Trigonal Ga7P5As2 from first principles

The starting structure is that of GaP (F-43m), with 2/7 of the P replaced by As in one ordered arrangement.

How was it computed?
Structure relaxed by PBE in the program VASP. Also run on that structure: the hybrid HSE06 (VASP). Relaxed separately: the machine-learned potential SevenNet-0.

Computing times, on virtual CPUs of a shared server
Method | k-points | One run
PBE (VASP) | 7×7×1 | 4.3 min on 1 CPU
LAK (VASP) | 7×7×1 | 20 min on 4 CPUs
HSE06 (VASP) | 4×4×1 | 6.3 min on 12 CPUs
SevenNet-0 | n/a | under 1 s on 1 CPU
One run is the wall time to compute the 14-atom cell from scratch, at fixed geometry with those k-points, plus any analysis of its bands, orbitals and charges, which differs between methods.

The formation energy's elemental references include orthorhombic P.

Where are the atoms?
The crystal is trigonal, R3m (No. 160, hexagonal axes), with a = 3.940 Å, c = 67.558 Å. Its sites are P 3a (0, 0, 0.9639), 3a (0, 0, 0.2504), 3a (0, 0, 0.8206), 3a (0, 0, 0.1071), 3a (0, 0, 0.3937); Ga 3a (0, 0, 0.9991), 3a (0, 0, 0.2857), 3a (0, 0, 0.5723), 3a (0, 0, 0.8558), 3a (0, 0, 0.1424), 3a (0, 0, 0.4290), 3a (0, 0, 0.7155); As 3a (0, 0, 0.5356), 3a (0, 0, 0.6788).

What is known of its stability?
At 0 K, PBE finds no imaginary vibration at the zone centre.

What does the calculation predict?
Band gap (eV): PBE gives 0.99, HSE06 gives 1.93
Formation energy (eV/atom): PBE gives −0.391, SevenNet-0 gives −0.401
Volume per atom (Å³): PBE gives 21.63, SevenNet-0 gives 21.58
Bulk modulus (GPa): PBE gives 72, SevenNet-0 gives 69

In PBE the gap is direct; the valence edge is mainly As p and P p; the conduction edge is mainly Ga s and P s. Local-orbital PBE in the program CP2K has no result, as its relaxation didn't settle in 14 steps.

What has been measured?
The measured highest zone-centre phonon is 372.2 cm⁻¹ (quoted by Elmahjoubi et al., 2024; on samples of about this composition whose sites are disordered), while PBE gives 370 cm⁻¹.